Crystal record: Zr3Zn4In2 (C2/m)

The starting structure is a calculated one from the Alexandria database (agm005612092).

Method
Structure relaxed by r2SCAN in our DFT code. Relaxed separately: PBEsol (our DFT code) and the machine-learned potential PET-OMat-S.

Computing times, on virtual CPUs of a shared AMD EPYC server
Method | k-points | One run
r2SCAN (our DFT code) | 8×8×4 | 84 s on 1 CPU
r2SCAN (VASP) | 8×8×4 | not given
PBEsol (our DFT code) | 8×8×4 | 57 s on 1 CPU
HSE06 (our DFT code) | 8×8×4 | 44 s on 8 CPUs
PET-OMat-S | n/a | under 1 s on 1 CPU
One run is the wall time to compute the 9-atom cell from scratch, at fixed geometry with those k-points, plus any analysis of its bands, orbitals and charges, which differs between methods.

The density of states is a broadened average over interpolated bands, and can be 20% or more from the value at the Fermi level itself.

Properties
Formation energy (eV/atom): r2SCAN gives −0.362, PBEsol gives −0.324, PET-OMat-S gives −0.289
Volume per atom (Å³): r2SCAN gives 18.66, PBEsol gives 18.20, PET-OMat-S gives 19.05
Bulk modulus (GPa): PBEsol gives 111, PET-OMat-S gives 95
Density of states at E_F (states/eV per atom): r2SCAN gives 0.40, PBEsol gives 0.45
Shear modulus (GPa): PBEsol gives 72, PET-OMat-S gives 62
Debye temperature from elasticity (K): PBEsol gives 382, PET-OMat-S gives 357
Highest phonon at Γ (cm⁻¹): PBEsol gives 236, PET-OMat-S gives 222

It has no band gap in r2SCAN, and the states at the Fermi level are mainly Zr d. It has none in HSE06 either.

Stability
At 0 K, PBEsol finds no imaginary vibration at the zone centre, though PET-OMat-S finds it unstable, with imaginary vibration in a supercell of 72 atoms (down to 37i cm⁻¹).

Structure
The crystal is monoclinic (C2/m). Its primitive cell in extended XYZ format, in Å:
9
Lattice="5.0666 -2.226 0.0248 5.0666 2.226 0.0248 -3.8701 0 7.4252" pbc="T T T"
Zn -1.011 0 2.912
Zn 7.274 0 4.563
Zn -0.948 0 7.044
Zn 7.211 0 0.43
Zr 0 0 0
Zr 2.149 0 2.449
Zr 4.115 0 5.026
In 1.09 0 5.362
In 5.173 0 2.113